Relaxed structures: AlN

Biaxial strain was applied to AlN in the (10-10) plane. Positive strain is tensile. The atoms and the rest of the lattice relaxed, so that the only stress is the imposed one.

AlN (P63mc), -1% biaxial strain in the (10-10) plane, relaxed in PBE (VASP):
{"group": "Cmc2_1", "cell": {"a": 3.097, "b": 5.452, "c": 4.966}, "sites": [["Al", "4a", 0, 0.3338, 0.0016], ["N", "4a", 0, 0.3349, 0.6184]]}

AlN (P63mc), -0.5% biaxial strain in the (10-10) plane, relaxed in PBE (VASP):
{"group": "Cmc2_1", "cell": {"a": 3.113, "b": 5.435, "c": 4.991}, "sites": [["Al", "4a", 0, 0.3336, 0.0011], ["N", "4a", 0, 0.3341, 0.6189]]}

AlN (P63mc), +0.5% biaxial strain in the (10-10) plane, relaxed in PBE (VASP):
{"group": "Cmc2_1", "cell": {"a": 3.144, "b": 5.403, "c": 5.042}, "sites": [["Al", "4a", 0, 0.3331, 0.4996], ["N", "4a", 0, 0.3326, 0.8804]]}

AlN (P63mc), +1% biaxial strain in the (10-10) plane, relaxed in PBE (VASP):
{"group": "Cmc2_1", "cell": {"a": 3.16, "b": 5.387, "c": 5.067}, "sites": [["Al", "4a", 0, 0.3329, 0], ["N", "4a", 0, 0.3318, 0.62]]}

AlN (P63mc), +1% biaxial strain in the (10-10) plane, other dimensions held, relaxed in PBE (VASP):
{"group": "Cmc2_1", "cell": {"a": 3.16, "b": 5.419, "c": 5.067}, "sites": [["Al", "4a", 0, 0.3331, 0.0003], ["N", "4a", 0, 0.3324, 0.6197]]}
